Relaxed structures: LiH

A uniaxial stress strained LiH along [110]. Positive strain is tensile. The atoms and the rest of the lattice relaxed, so that the only stress is the imposed one.

LiH (Fm-3m), -3% uniaxial strain along [110], relaxed in PBE (VASP):
{"group": "Immm", "cell": {"a": 2.742, "b": 2.826, "c": 4.014}, "sites": [["H", "2c", 0, 0, 0.5], ["Li", "2a", 0, 0, 0]]}

LiH (Fm-3m), -1.5% uniaxial strain along [110], relaxed in PBE (VASP):
{"group": "Immm", "cell": {"a": 2.784, "b": 2.826, "c": 4.006}, "sites": [["H", "2c", 0, 0, 0.5], ["Li", "2a", 0, 0, 0]]}

LiH (Fm-3m), +1.5% uniaxial strain along [110], relaxed in PBE (VASP):
{"group": "Immm", "cell": {"a": 2.828, "b": 2.869, "c": 3.988}, "sites": [["H", "2c", 0, 0, 0.5], ["Li", "2a", 0, 0, 0]]}

LiH (Fm-3m), +3% uniaxial strain along [110], relaxed in PBE (VASP):
{"group": "Immm", "cell": {"a": 2.83, "b": 2.912, "c": 3.977}, "sites": [["H", "2c", 0, 0, 0.5], ["Li", "2a", 0, 0, 0]]}

LiH (Fm-3m), +3% uniaxial strain along [110], other dimensions held, relaxed in PBE (VASP):
{"group": "Immm", "cell": {"a": 2.827, "b": 2.912, "c": 3.998}, "sites": [["H", "2c", 0, 0, 0.5], ["Li", "2a", 0, 0, 0]]}
